Relaxed structures: NiSi2P3

Films of NiSi2P3 with (100) faces were cut to different thicknesses. Each has the bulk's composition, and bare surfaces. Indices refer to the conventional cell of the ordered crystal (Imm2). The in-plane lattice was held at the bulk's, and all atoms relaxed.

NiSi2P3 (Imm2), relaxed in WC (SIESTA):
{"group": "Imm2", "cell": {"a": 3.517, "b": 11.119, "c": 5.3}, "sites": [["Ni", "2b", 0, 0.5, 0.2517], ["P", "2a", 0, 0, 0.9916], ["P", "4d", 0, 0.3392, 0.0139], ["Si", "4d", 0, 0.1649, 0.2427]]}

The (100) surface of NiSi2P3 (Imm2), 3.5 Å film, relaxed in r2SCAN (VASP):
12
Lattice="5.2802 0 0 0 11.0657 0 0 0 14.7473" pbc="T T F"
P 2.884 5.533 5.817
P 2.879 1.719 6.716
P 2.879 9.347 6.716
Ni 4.275 0 7.143
Si 3.46 3.855 7.162
Si 3.46 7.211 7.162
Si 0.819 1.678 7.586
Ni 1.635 5.533 7.604
Si 0.819 9.388 7.586
P 0.239 3.814 8.031
P 0.239 7.251 8.031
P 0.244 0 8.93

The (100) surface of NiSi2P3 (Imm2), 3.5 Å film, relaxed in PBEsol (VASP):
12
Lattice="5.278 0 0 0 11.0642 0 0 0 14.7473" pbc="T T F"
P 2.886 5.532 5.794
P 2.892 1.703 6.728
P 2.892 9.361 6.728
Ni 4.271 0 7.168
Si 3.444 3.859 7.172
Si 3.444 7.205 7.172
Si 0.805 1.673 7.575
Ni 1.632 5.532 7.579
Si 0.805 9.391 7.575
P 0.253 3.829 8.019
P 0.253 7.235 8.019
P 0.247 0 8.954

The (100) surface of NiSi2P3 (Imm2), 3.5 Å film, relaxed in WC (SIESTA):
12
Lattice="5.2989 0 0 0 11.1202 0 0 0 14.7473" pbc="T T F"
P 2.896 5.56 5.762
P 2.905 1.709 6.714
P 2.905 9.411 6.714
Ni 4.291 0 7.172
Si 3.454 3.88 7.17
Si 3.454 7.24 7.17
Si 0.805 1.68 7.578
Ni 1.641 5.56 7.575
Si 0.805 9.441 7.578
P 0.256 3.851 8.034
P 0.256 7.269 8.034
P 0.247 0 8.985

The (100) surface of NiSi2P3 (Imm2), 5.2 Å film, relaxed in r2SCAN (VASP):
18
Lattice="5.2802 0 0 0 11.0657 0 0 0 16.4946" pbc="T T F"
P 2.699 5.533 5.953
P 2.769 1.95 6.394
P 2.769 9.115 6.394
Ni 3.505 0 6.913
Si 3.655 3.888 7.01
Si 3.655 7.178 7.01
P 5.236 0 8.247
Si 1.468 1.809 8.247
P 0.32 3.91 8.247
Ni 2.032 5.533 8.247
P 0.32 7.156 8.247
Si 1.468 9.257 8.247
Si 3.655 3.888 9.485
Si 3.655 7.178 9.485
Ni 3.505 0 9.581
P 2.769 1.95 10.101
P 2.769 9.115 10.101
P 2.699 5.533 10.541

The (100) surface of NiSi2P3 (Imm2), 5.2 Å film, relaxed in PBEsol (VASP):
18
Lattice="5.278 0 0 0 11.0642 0 0 0 16.4946" pbc="T T F"
P 2.658 5.532 5.957
P 2.779 1.95 6.38
P 2.779 9.115 6.38
Ni 3.442 0 6.983
Si 3.663 3.899 7.014
Si 3.663 7.165 7.014
P 5.228 0 8.247
Si 1.494 1.8 8.247
P 0.353 3.94 8.247
Ni 2.037 5.532 8.247
P 0.353 7.124 8.247
Si 1.494 9.264 8.247
Ni 3.442 0 9.511
Si 3.663 3.899 9.481
Si 3.663 7.165 9.481
P 2.779 1.95 10.115
P 2.779 9.115 10.115
P 2.658 5.532 10.538

The (100) surface of NiSi2P3 (Imm2), 5.2 Å film, relaxed in WC (SIESTA):
18
Lattice="5.2989 0 0 0 11.1202 0 0 0 16.4946" pbc="T T F"
P 2.667 5.56 5.944
P 2.775 1.952 6.351
P 2.775 9.168 6.351
Ni 3.437 0 7.029
Si 3.686 3.908 7.006
Si 3.686 7.212 7.006
P 5.277 0 8.247
Si 1.506 1.799 8.247
P 0.367 3.955 8.247
Ni 2.044 5.56 8.247
P 0.367 7.165 8.247
Si 1.506 9.321 8.247
Ni 3.437 0 9.465
Si 3.686 3.908 9.489
Si 3.686 7.212 9.489
P 2.775 1.952 10.143
P 2.775 9.168 10.143
P 2.667 5.56 10.551

The (100) surface of NiSi2P3 (Imm2), 7.0 Å film, relaxed in r2SCAN (VASP):
24
Lattice="5.2802 0 0 0 11.0657 0 0 0 18.2419" pbc="T T F"
P 2.723 5.533 5.674
P 2.825 1.945 6.389
P 2.825 9.121 6.389
Ni 3.62 0 6.843
Si 3.441 3.985 7.024
Si 3.441 7.081 7.024
Ni 1.827 5.533 7.949
Si 1.422 1.807 8.112
Si 1.422 9.259 8.112
P 5.278 0 8.237
P 0.143 3.842 8.208
P 0.143 7.224 8.208
P 2.783 1.691 10.034
P 2.638 5.533 10.005
P 2.783 9.374 10.034
Si 4.062 3.726 10.13
Si 4.062 7.34 10.13
Ni 4.467 0 10.293
Si 0.801 1.548 11.218
Si 0.801 9.518 11.218
Ni 0.98 5.533 11.399
P 0.185 3.588 11.853
P 0.185 7.478 11.853
P 0.083 0 12.568

The (100) surface of NiSi2P3 (Imm2), 7.0 Å film, relaxed in PBEsol (VASP):
24
Lattice="5.278 0 0 0 11.0642 0 0 0 18.2419" pbc="T T F"
P 2.675 5.532 5.728
P 2.854 1.945 6.379
P 2.854 9.12 6.379
Ni 3.549 0 6.946
Si 3.429 3.987 7.087
Si 3.429 7.077 7.087
Ni 1.789 5.532 7.98
Si 1.448 1.798 8.109
Si 1.448 9.266 8.109
P 5.277 0 8.235
P 0.173 3.86 8.216
P 0.173 7.204 8.216
P 2.812 1.672 10.026
P 2.638 5.532 10.007
P 2.812 9.392 10.026
Si 4.087 3.734 10.133
Si 4.087 7.33 10.133
Ni 4.428 0 10.262
Si 0.79 1.545 11.155
Si 0.79 9.52 11.155
Ni 0.91 5.532 11.296
P 0.215 3.588 11.863
P 0.215 7.477 11.863
P 0.036 0 12.514

The (100) surface of NiSi2P3 (Imm2), 7.0 Å film, relaxed in WC (SIESTA):
24
Lattice="5.2989 0 0 0 11.1202 0 0 0 18.2419" pbc="T T F"
P 2.685 5.56 5.71
P 2.874 1.944 6.345
P 2.874 9.176 6.345
Ni 3.49 0 7.067
Si 3.441 4.001 7.085
Si 3.441 7.119 7.085
Ni 1.788 5.56 7.987
Si 1.472 1.805 8.097
Si 1.472 9.315 8.097
P 0.019 0 8.23
P 0.18 3.876 8.215
P 0.18 7.245 8.215
P 2.83 1.684 10.027
P 2.669 5.56 10.012
P 2.83 9.436 10.027
Si 4.122 3.755 10.145
Si 4.122 7.365 10.145
Ni 4.437 0 10.255
Si 0.791 1.559 11.157
Ni 0.841 5.56 11.175
Si 0.791 9.561 11.157
P 0.224 3.616 11.897
P 0.224 7.504 11.897
P 0.035 0 12.532
